Computed properties of PbCaVO4 (I4mm)

PbCaVO4 was derived from SrCaVO4 (I4mm; itself made from Sr2VO4 by substitution) by replacing Sr by Pb.

How was it computed?
Structure relaxed by LDA in the program Quantum ESPRESSO. Relaxed separately: the machine-learned potential PET-OMat-S.

Computing times, on virtual CPUs of a shared server
Method | k-points | One run
LDA (Quantum ESPRESSO) | 10×10×10 | 4.4 min on 8 CPUs
r2SCAN+rVV10 (VASP) | 10×10×10 | not given
PET-OMat-S | n/a | under 1 s on 1 CPU
One run is the wall time to compute the 7-atom cell from scratch, at fixed geometry with those k-points, plus any analysis of its bands, orbitals and charges, which differs between methods.

A machine-learned potential finds that this structure, once disturbed, distorts and gains at least 14 meV per atom. The density of states is a broadened average over interpolated bands, and can be 20% or more from the value at the Fermi level itself. LDA often misses the gap of magnetic compounds like this one. The spins were started parallel, and another order may lie lower.

Where are the atoms?
The crystal is tetragonal (I4mm). Its primitive cell in POSCAR format:
PbCaVO4
1.0
2.6207 0 2.6207
2.6207 0 -2.6207
0 6.1718 2.6207
O Ca V Pb
4 1 1 1
Direct
0.841 0.159 0.318
0.1627 0.8373 0.6745
0.993 0.507 0.0141
0.493 0.007 0.0141
0.358 0.642 0.284
0.9969 0.0031 0.0063
0.6555 0.3445 0.689

What is known of its stability?
At 0 K, PET-OMat-S finds it unstable, with imaginary vibration in a supercell of 56 atoms (down to 140i cm⁻¹).

What does the calculation predict?
Formation energy (eV/atom): LDA gives −2.529
Spin moment per atom (μB): LDA gives 0.12
Volume per atom (Å³): LDA gives 12.11, PET-OMat-S gives 13.48
Bulk modulus (GPa): PET-OMat-S gives 116
Density of states at E_F (states/eV per atom): LDA gives 0.29

It has no band gap in LDA, and the states at the Fermi level are mainly V d.